Relaxed structures: Cs4Si3S3

In Cs4Si3S3, every Si atom was replaced by Ge or Sn. Each began in the structure of Cs4Si3S3, and the atoms and the lattice relaxed within its symmetry.

Cs4Ge3S3 (Fmm2), unstable to distortion according to a learned potential, relaxed in PBEsol (GPAW):
{"group": "Fmm2", "cell": {"a": 8.898, "b": 10.132, "c": 15.697}, "sites": [["Cs", "8b", 0.25, 0.25, 0.2179], ["Cs", "8c", 0, 0.2412, 0.5015], ["Ge", "4a", 0, 0, 0.82], ["Ge", "8d", 0.2369, 0, 0.9023], ["S", "4a", 0, 0, 0.3488], ["S", "8d", 0.2431, 0, 0.0439]]}

Cs4Sn3S3 (Fmm2), unstable to distortion according to a learned potential, relaxed in PBEsol (GPAW):
{"group": "Fmm2", "cell": {"a": 9.697, "b": 9.881, "c": 16.397}, "sites": [["Cs", "8b", 0.25, 0.25, 0.2925], ["Cs", "8d", 0.2437, 0, 0.4902], ["S", "4a", 0, 0, 0.6478], ["S", "8c", 0, 0.2483, 0.9516], ["Sn", "4a", 0, 0, 0.1852], ["Sn", "8c", 0, 0.2479, 0.0992]]}

Cs4Ge3S3 (Fmm2), held on the lattice of Cs4Si3S3, relaxed in r2SCAN (VASP):
{"group": "Fmm2", "cell": {"a": 8.567, "b": 10.568, "c": 15.841}, "sites": [["Cs", "8b", 0.25, 0.25, 0.2189], ["Cs", "8c", 0, 0.2405, 0.4995], ["Ge", "4a", 0, 0, 0.8193], ["Ge", "8d", 0.2336, 0, 0.9039], ["S", "4a", 0, 0, 0.3492], ["S", "8d", 0.2413, 0, 0.0435]]}

Cs4Ge3S3 (Fmm2), held on the lattice of Cs4Si3S3, relaxed in PBEsol (GPAW):
{"group": "Fmm2", "cell": {"a": 8.512, "b": 10.312, "c": 15.62}, "sites": [["Cs", "8b", 0.25, 0.25, 0.2181], ["Cs", "8c", 0, 0.2406, 0.4997], ["Ge", "4a", 0, 0, 0.8167], ["Ge", "8d", 0.2344, 0, 0.9037], ["S", "4a", 0, 0, 0.3483], ["S", "8d", 0.2414, 0, 0.046]]}
